Cd2Pb2SbPAs2 (P1)

This crystal was derived from MgSnPAs (Cc) by making a 2 + 2 superlattice of P and Sb (001) planes ({001} on the underlying tetragonal axes), then replacing Sn by Pb, then replacing Mg by Cd.

Method
The geometry is from r2SCAN (VASP, 450 eV cutoff). Values from PBEsol (VASP) and the machine-learned potential PET-OMAD-S follow a separate relaxation.

Computing times, on virtual CPUs of a shared Intel Xeon server
Method | k-points | One run
r2SCAN (VASP) | 5×5×3 | not given
r2SCAN (GPAW) | 5×5×3 | 17 min on 8 CPUs
PBEsol (VASP) | 5×5×3 | not given
HLE17 (VASP) | 5×5×3 | not given
HSE06 (VASP) | 3×3×2 | not given
PET-OMAD-S | n/a | under 1 s on 1 CPU
One run is the wall time to compute the 16-atom cell from scratch, at fixed geometry with those k-points, plus any analysis of its bands, orbitals and charges, which differs between methods.

The formation energy's elemental references include orthorhombic P.

Properties
Formation energy (eV/atom): r2SCAN gives −0.016, PBEsol gives 0.111, PET-OMAD-S gives 0.128
Volume per atom (Å³): r2SCAN gives 30.75, PBEsol gives 30.14, PET-OMAD-S gives 30.06
Bulk modulus (GPa): PET-OMAD-S gives 42

It has no band gap in r2SCAN.

Stability
At 0 K, PET-OMAD-S finds no imaginary vibration in a supercell of 64 atoms.

Structure
The crystal is triclinic (P1). Its primitive cell in extended XYZ format, in Å:
16
Lattice="0.0005 -6.2844 0.0071 -6.2564 0.0001 0.0192 -0.0177 -0.0397 -12.5123" pbc="T T T"
Cd -0.797 -5.421 0.004
Cd -4.01 -2.625 -6.246
Cd -0.8 -2.575 -9.649
Cd -3.991 -5.419 -2.827
Sb -5.571 -0.96 -7.869
Sb -2.626 -0.815 -4.622
P -2.357 -3.956 -1.472
P -5.446 -4.042 -11.018
As -2.287 -0.838 -11.016
As -5.504 -4.036 -4.569
As -2.363 -3.88 -7.904
As -5.552 -0.805 -1.459
Pb -3.886 -5.545 -9.454
Pb -0.833 -2.423 -3.046
Pb -0.887 -5.478 -6.243
Pb -3.929 -2.427 -12.494